Computed properties of AgGaCl2Br2 (C2/m)

AgGaCl2Br2 was derived from TlGaCl2Br2 (C2/m; itself made from CdCl2 by substitution) by replacing Tl by Ag.

Method
VASP relaxed the cell in rev-vdW-DF2, with PBE PAW potentials (Cl, Ga_d, Br, Ag), a 450 eV cutoff, Gaussian smearing of 0.02 eV. That geometry also served for the hybrid HSE06@PBE (GPAW) and LDA (GPAW).

Computing times, on virtual CPUs of a shared server
Method | k-points | One run
rev-vdW-DF2 (VASP) | 7×7×3 | not given
LDA (GPAW) | 7×7×3 | 1.8 min on 2 CPUs
HSE06@PBE (GPAW) | 4×4×2 | 2.3 min on 2 CPUs
One run is the wall time to compute the 6-atom cell from scratch, at fixed geometry with those k-points, plus any analysis of its bands, orbitals and charges, which differs between methods.

The cell's proportions changed by 31% as it relaxed. The formation energy's elemental references include the Br2 molecule.

Structure
The crystal is monoclinic (C2/m). Its primitive cell in JSON:
{"lattice_angstrom": [[5.9742, -1.8372, -0.206], [5.9742, 1.8372, -0.206], [-1.3861, 0.0, 6.7727]], "species": ["Cl", "Cl", "Ga", "Br", "Br", "Ag"], "fractional": [[0.6169, 0.6169, 0.9016], [0.3831, 0.3831, 0.0984], [0.0, 0.0, 0.0], [0.8693, 0.8693, 0.6663], [0.1307, 0.1307, 0.3337], [0.5, 0.5, 0.5]]}

Ga has 2 Br at 2.46 and 4 Cl at 2.50 Å; Ag has 4 Br at 2.82 and 2 Cl at 2.80 Å.

Properties
Property | Method and value
Band gap (eV) | rev-vdW-DF2 gives 1.08, HSE06@PBE gives 2.34, LDA gives 0.96
Formation energy (eV/atom) | rev-vdW-DF2 gives −0.882
Volume per atom (Å³) | rev-vdW-DF2 gives 24.60

In rev-vdW-DF2 the gap is indirect; the valence edge is mainly Br p and Ag d.